Monoclinic TiSiSb2O from first principles

TiSiSb2O was derived from TiSiN2O (Cc; itself made from Si2N2O by substitution) by replacing N by Sb.

PBEsol: plane-wave DFT (GPAW), gave the structure
r2SCAN: meta-GGA DFT (VASP), at the PBEsol geometry

Computing times, on virtual CPUs of a shared server
Method | k-points | One run
PBEsol (GPAW) | 5×5×5 | 6.8 min on 8 CPUs
r2SCAN (VASP) | 5×5×5 | not given
HSE06 (VASP) | 3×3×3 | not given
One run is the wall time to compute the 10-atom cell from scratch, at fixed geometry with those k-points, plus any analysis of its bands, orbitals and charges, which differs between methods.

An atom moved by 1.3 Å as the cell relaxed, so its bonds may not be those that it was built with. The cell's proportions changed by 56% as it relaxed. The density of states is a broadened average over interpolated bands, and can be 20% or more from the value at the Fermi level itself.

The crystal is monoclinic (Cm). Its 10-atom cell in POSCAR format:
TiSiSb2O
1.0
6.8111 -2.6495 -0.0873
6.8111 2.6495 -0.0873
-0.1007 0 5.7763
Sb O Si Ti
4 2 2 2
Direct
0.914 0.414 0.708
0.0755 0.5755 0.155
0.414 0.914 0.208
0.5755 0.0755 0.655
0.7572 0.2572 0.1956
0.2572 0.7572 0.6956
0.8777 0.3777 0.2709
0.3777 0.8777 0.7709
0.1257 0.6257 0.6632
0.6257 0.1257 0.1632

Property | PBEsol | r2SCAN
Formation energy (eV/atom) | −0.719 | n/a
Volume per atom (Å³) | 20.84 | n/a
Density of states within 0.4 eV of E_F (states/eV per atom) | 0.41 | 0.34

It has no band gap in PBEsol, and the states at the Fermi level are mainly Ti d and Sb p. The machine-learned potential SevenNet-0 has no result, as it relaxes the crystal to another structure.